Computed properties of WRe3S4Te4 (R3m)

This crystal was modelled from MoRe3S4Te4 (R3m; itself made from ReSTe by substitution) by replacing Mo by W.

How was it computed?
The geometry is from r2SCAN (our DFT code, 500 eV cutoff) under symmetry constraints. Values from PBEsol (VASP), the machine-learned potential PET-MAD-S 1.6 and LDA (our DFT code) follow a separate relaxation.

Computing times, on virtual CPUs of a shared Intel Xeon (Granite Rapids) server
Method | k-points | One run
r2SCAN (our DFT code) | 5×5×5 | 3.3 min on 1 CPU
r2SCAN (VASP) | 5×5×5 | not given
PBEsol (VASP) | 5×5×5 | not given
LDA (our DFT code) | 5×5×5 | 34 s on 1 CPU
r2SCAN+SOC (our DFT code) | 5×5×5 | 6.9 min on 2 CPUs
PET-MAD-S 1.6 | n/a | under 1 s on 1 CPU
One run is the wall time to compute the 12-atom cell from scratch, at fixed geometry with those k-points, plus any analysis of its bands, orbitals and charges, which differs between methods.

The density of states is a broadened average over interpolated bands, and can be 20% or more from the value at the Fermi level itself. The orbitals' densities at the program's own Fermi level add up to more than the r2SCAN density of states. Two such values in three are over 10% too low, and some by half. The formation energy's elemental references include the S8 molecule.

What does the calculation predict?
Property | r2SCAN | PBEsol | PET-MAD-S 1.6 | LDA
Formation energy (eV/atom) | −0.484 | −0.451 | −0.489 | −0.521
Volume per atom (Å³) | 21.86 | 21.15 | 21.53 | 20.67
Bulk modulus (GPa) | n/a | n/a | 74 | n/a
Density of states within 0.4 eV of E_F (states/eV per atom) | 0.25 | 0.25 | n/a | 0.24

It has no band gap in r2SCAN, and the states at the Fermi level are mainly Te p and Re d.

What is known of its stability?
At 0 K, PET-MAD-S 1.6 finds no imaginary vibration at the zone centre.

Where are the atoms?
{"space_group": "R3m (No. 160, hexagonal axes)", "abc_angstrom": [7.155, 7.155, 17.753], "angles": [90, 90, 120], "sites": [["S", "9b", 0.3452, 0.1726, 0.0424], ["S", "3a", 0, 0, 0.872], ["W", "3a", 0, 0, 0.0956], ["Te", "3a", 0, 0, 0.3708], ["Te", "9b", 0.1638, 0.3276, 0.2108], ["Re", "9b", 0.4078, 0.2039, 0.3007]]}